Relaxed structures: Ga5As2Sb3

In Ga5As2Sb3, every Ga atom was replaced by Al or In. Each began in the structure of Ga5As2Sb3, and the atoms and the lattice relaxed within its symmetry.

Ga5As2Sb3 (R3m), relaxed in r2SCAN+SOC (our DFT code):
{"group": "R3m", "cell": {"a": 4.211, "c": 51.581}, "sites": [["As", "3a", 0, 0, 0.6492], ["As", "3a", 0, 0, 0.8506], ["Ga", "3a", 0, 0, 0.1985], ["Ga", "3a", 0, 0, 0.4002], ["Ga", "3a", 0, 0, 0.6016], ["Ga", "3a", 0, 0, 0.803], ["Ga", "3a", 0, 0, 0.997], ["Sb", "3a", 0, 0, 0.0486], ["Sb", "3a", 0, 0, 0.25], ["Sb", "3a", 0, 0, 0.4514]]}

Ga5As2Sb3 (R3m), relaxed in r2SCAN-L (VASP):
{"group": "R3m", "cell": {"a": 4.226, "c": 51.737}, "sites": [["As", "3a", 0, 0, 0.1494], ["As", "3a", 0, 0, 0.3509], ["Ga", "3a", 0, 0, 0.003], ["Ga", "3a", 0, 0, 0.1969], ["Ga", "3a", 0, 0, 0.3985], ["Ga", "3a", 0, 0, 0.5997], ["Ga", "3a", 0, 0, 0.8016], ["Sb", "3a", 0, 0, 0.5485], ["Sb", "3a", 0, 0, 0.7501], ["Sb", "3a", 0, 0, 0.9514]]}

Ga5As2Sb3 (R3m), relaxed in HSE06 (our DFT code):
{"group": "R3m", "cell": {"a": 4.218, "c": 51.664}, "sites": [["As", "3a", 0, 0, 0.6492], ["As", "3a", 0, 0, 0.8506], ["Ga", "3a", 0, 0, 0.1985], ["Ga", "3a", 0, 0, 0.4002], ["Ga", "3a", 0, 0, 0.6015], ["Ga", "3a", 0, 0, 0.8029], ["Ga", "3a", 0, 0, 0.9971], ["Sb", "3a", 0, 0, 0.0486], ["Sb", "3a", 0, 0, 0.25], ["Sb", "3a", 0, 0, 0.4514]]}

Ga5As2Sb3 (R3m), relaxed in HISS (our DFT code):
{"group": "R3m", "cell": {"a": 4.186, "c": 51.294}, "sites": [["As", "3a", 0, 0, 0.6492], ["As", "3a", 0, 0, 0.8506], ["Ga", "3a", 0, 0, 0.1986], ["Ga", "3a", 0, 0, 0.4002], ["Ga", "3a", 0, 0, 0.6015], ["Ga", "3a", 0, 0, 0.8029], ["Ga", "3a", 0, 0, 0.9972], ["Sb", "3a", 0, 0, 0.0486], ["Sb", "3a", 0, 0, 0.25], ["Sb", "3a", 0, 0, 0.4514]]}

Ga5As2Sb3 (R3m), relaxed in WC (SIESTA):
{"group": "R3m", "cell": {"a": 4.227, "c": 51.75}, "sites": [["As", "3a", 0, 0, 0.6493], ["As", "3a", 0, 0, 0.8508], ["Ga", "3a", 0, 0, 0.1985], ["Ga", "3a", 0, 0, 0.4002], ["Ga", "3a", 0, 0, 0.6015], ["Ga", "3a", 0, 0, 0.803], ["Ga", "3a", 0, 0, 0.997], ["Sb", "3a", 0, 0, 0.0485], ["Sb", "3a", 0, 0, 0.2499], ["Sb", "3a", 0, 0, 0.4514]]}

Al5As2Sb3 (R3m), relaxed in r2SCAN+SOC (our DFT code):
{"group": "R3m", "cell": {"a": 4.227, "c": 51.876}, "sites": [["Al", "3a", 0, 0, 0.0032], ["Al", "3a", 0, 0, 0.1966], ["Al", "3a", 0, 0, 0.3982], ["Al", "3a", 0, 0, 0.5999], ["Al", "3a", 0, 0, 0.8016], ["As", "3a", 0, 0, 0.1491], ["As", "3a", 0, 0, 0.3507], ["Sb", "3a", 0, 0, 0.5486], ["Sb", "3a", 0, 0, 0.7502], ["Sb", "3a", 0, 0, 0.9518]]}

Al5As2Sb3 (R3m), relaxed in r2SCAN-L (VASP):
{"group": "R3m", "cell": {"a": 4.221, "c": 51.834}, "sites": [["Al", "3a", 0, 0, 0.1984], ["Al", "3a", 0, 0, 0.4], ["Al", "3a", 0, 0, 0.6018], ["Al", "3a", 0, 0, 0.8033], ["Al", "3a", 0, 0, 0.9968], ["As", "3a", 0, 0, 0.6493], ["As", "3a", 0, 0, 0.8509], ["Sb", "3a", 0, 0, 0.0481], ["Sb", "3a", 0, 0, 0.2498], ["Sb", "3a", 0, 0, 0.4513]]}

Al5As2Sb3 (R3m), relaxed in HSE06 (our DFT code):
{"group": "R3m", "cell": {"a": 4.225, "c": 51.845}, "sites": [["Al", "3a", 0, 0, 0.0032], ["Al", "3a", 0, 0, 0.1967], ["Al", "3a", 0, 0, 0.3983], ["Al", "3a", 0, 0, 0.5999], ["Al", "3a", 0, 0, 0.8016], ["As", "3a", 0, 0, 0.1491], ["As", "3a", 0, 0, 0.3507], ["Sb", "3a", 0, 0, 0.5486], ["Sb", "3a", 0, 0, 0.7502], ["Sb", "3a", 0, 0, 0.9518]]}

Al5As2Sb3 (R3m), relaxed in HISS (our DFT code):
{"group": "R3m", "cell": {"a": 4.208, "c": 51.652}, "sites": [["Al", "3a", 0, 0, 0.1984], ["Al", "3a", 0, 0, 0.4001], ["Al", "3a", 0, 0, 0.6017], ["Al", "3a", 0, 0, 0.8033], ["Al", "3a", 0, 0, 0.9968], ["As", "3a", 0, 0, 0.6493], ["As", "3a", 0, 0, 0.8509], ["Sb", "3a", 0, 0, 0.0482], ["Sb", "3a", 0, 0, 0.2498], ["Sb", "3a", 0, 0, 0.4514]]}

Al5As2Sb3 (R3m), relaxed in WC (SIESTA):
{"group": "R3m", "cell": {"a": 4.236, "c": 51.975}, "sites": [["Al", "3a", 0, 0, 0.0032], ["Al", "3a", 0, 0, 0.1967], ["Al", "3a", 0, 0, 0.3983], ["Al", "3a", 0, 0, 0.5999], ["Al", "3a", 0, 0, 0.8016], ["As", "3a", 0, 0, 0.149], ["As", "3a", 0, 0, 0.3506], ["Sb", "3a", 0, 0, 0.5486], ["Sb", "3a", 0, 0, 0.7502], ["Sb", "3a", 0, 0, 0.9518]]}

In5As2Sb3 (R3m), relaxed in r2SCAN+SOC (our DFT code):
{"group": "R3m", "cell": {"a": 4.511, "c": 55.289}, "sites": [["As", "3a", 0, 0, 0.1491], ["As", "3a", 0, 0, 0.3506], ["In", "3a", 0, 0, 0.003], ["In", "3a", 0, 0, 0.197], ["In", "3a", 0, 0, 0.3985], ["In", "3a", 0, 0, 0.5998], ["In", "3a", 0, 0, 0.8015], ["Sb", "3a", 0, 0, 0.5488], ["Sb", "3a", 0, 0, 0.7502], ["Sb", "3a", 0, 0, 0.9516]]}

In5As2Sb3 (R3m), relaxed in HSE06 (our DFT code):
{"group": "R3m", "cell": {"a": 4.509, "c": 55.244}, "sites": [["As", "3a", 0, 0, 0.1492], ["As", "3a", 0, 0, 0.3506], ["In", "3a", 0, 0, 0.0029], ["In", "3a", 0, 0, 0.1971], ["In", "3a", 0, 0, 0.3985], ["In", "3a", 0, 0, 0.5999], ["In", "3a", 0, 0, 0.8015], ["Sb", "3a", 0, 0, 0.5488], ["Sb", "3a", 0, 0, 0.7501], ["Sb", "3a", 0, 0, 0.9515]]}

In5As2Sb3 (R3m), relaxed in HISS (our DFT code):
{"group": "R3m", "cell": {"a": 4.476, "c": 54.855}, "sites": [["As", "3a", 0, 0, 0.6494], ["As", "3a", 0, 0, 0.8508], ["In", "3a", 0, 0, 0.1986], ["In", "3a", 0, 0, 0.4001], ["In", "3a", 0, 0, 0.6015], ["In", "3a", 0, 0, 0.8029], ["In", "3a", 0, 0, 0.9972], ["Sb", "3a", 0, 0, 0.0485], ["Sb", "3a", 0, 0, 0.2499], ["Sb", "3a", 0, 0, 0.4512]]}

In5As2Sb3 (R3m), relaxed in WC (SIESTA):
{"group": "R3m", "cell": {"a": 4.508, "c": 55.226}, "sites": [["As", "3a", 0, 0, 0.149], ["As", "3a", 0, 0, 0.3505], ["In", "3a", 0, 0, 0.003], ["In", "3a", 0, 0, 0.197], ["In", "3a", 0, 0, 0.3985], ["In", "3a", 0, 0, 0.5999], ["In", "3a", 0, 0, 0.8015], ["Sb", "3a", 0, 0, 0.5488], ["Sb", "3a", 0, 0, 0.7502], ["Sb", "3a", 0, 0, 0.9516]]}

Al5As2Sb3 (R3m), held on the lattice of Ga5As2Sb3, relaxed in r2SCAN+SOC (our DFT code):
{"group": "R3m", "cell": {"a": 4.211, "c": 51.58}, "sites": [["Al", "3a", 0, 0, 0.0033], ["Al", "3a", 0, 0, 0.1966], ["Al", "3a", 0, 0, 0.3982], ["Al", "3a", 0, 0, 0.5999], ["Al", "3a", 0, 0, 0.8016], ["As", "3a", 0, 0, 0.149], ["As", "3a", 0, 0, 0.3506], ["Sb", "3a", 0, 0, 0.5486], ["Sb", "3a", 0, 0, 0.7502], ["Sb", "3a", 0, 0, 0.9518]]}

Al5As2Sb3 (R3m), held on the lattice of Ga5As2Sb3, relaxed in r2SCAN-L (VASP):
{"group": "R3m", "cell": {"a": 4.226, "c": 51.735}, "sites": [["Al", "3a", 0, 0, 0.0032], ["Al", "3a", 0, 0, 0.1967], ["Al", "3a", 0, 0, 0.3982], ["Al", "3a", 0, 0, 0.5999], ["Al", "3a", 0, 0, 0.8016], ["As", "3a", 0, 0, 0.1491], ["As", "3a", 0, 0, 0.3506], ["Sb", "3a", 0, 0, 0.5486], ["Sb", "3a", 0, 0, 0.7502], ["Sb", "3a", 0, 0, 0.9518]]}

Al5As2Sb3 (R3m), held on the lattice of Ga5As2Sb3, relaxed in HSE06 (our DFT code):
{"group": "R3m", "cell": {"a": 4.218, "c": 51.664}, "sites": [["Al", "3a", 0, 0, 0.0032], ["Al", "3a", 0, 0, 0.1967], ["Al", "3a", 0, 0, 0.3983], ["Al", "3a", 0, 0, 0.5999], ["Al", "3a", 0, 0, 0.8016], ["As", "3a", 0, 0, 0.149], ["As", "3a", 0, 0, 0.3506], ["Sb", "3a", 0, 0, 0.5486], ["Sb", "3a", 0, 0, 0.7502], ["Sb", "3a", 0, 0, 0.9518]]}

Al5As2Sb3 (R3m), held on the lattice of Ga5As2Sb3, relaxed in HISS (our DFT code):
{"group": "R3m", "cell": {"a": 4.186, "c": 51.294}, "sites": [["Al", "3a", 0, 0, 0.0032], ["Al", "3a", 0, 0, 0.1967], ["Al", "3a", 0, 0, 0.3983], ["Al", "3a", 0, 0, 0.5999], ["Al", "3a", 0, 0, 0.8016], ["As", "3a", 0, 0, 0.149], ["As", "3a", 0, 0, 0.3506], ["Sb", "3a", 0, 0, 0.5486], ["Sb", "3a", 0, 0, 0.7502], ["Sb", "3a", 0, 0, 0.9518]]}

Al5As2Sb3 (R3m), held on the lattice of Ga5As2Sb3, relaxed in WC (SIESTA):
{"group": "R3m", "cell": {"a": 4.227, "c": 51.75}, "sites": [["Al", "3a", 0, 0, 0.1984], ["Al", "3a", 0, 0, 0.4001], ["Al", "3a", 0, 0, 0.6017], ["Al", "3a", 0, 0, 0.8033], ["Al", "3a", 0, 0, 0.9967], ["As", "3a", 0, 0, 0.6494], ["As", "3a", 0, 0, 0.851], ["Sb", "3a", 0, 0, 0.0482], ["Sb", "3a", 0, 0, 0.2498], ["Sb", "3a", 0, 0, 0.4514]]}
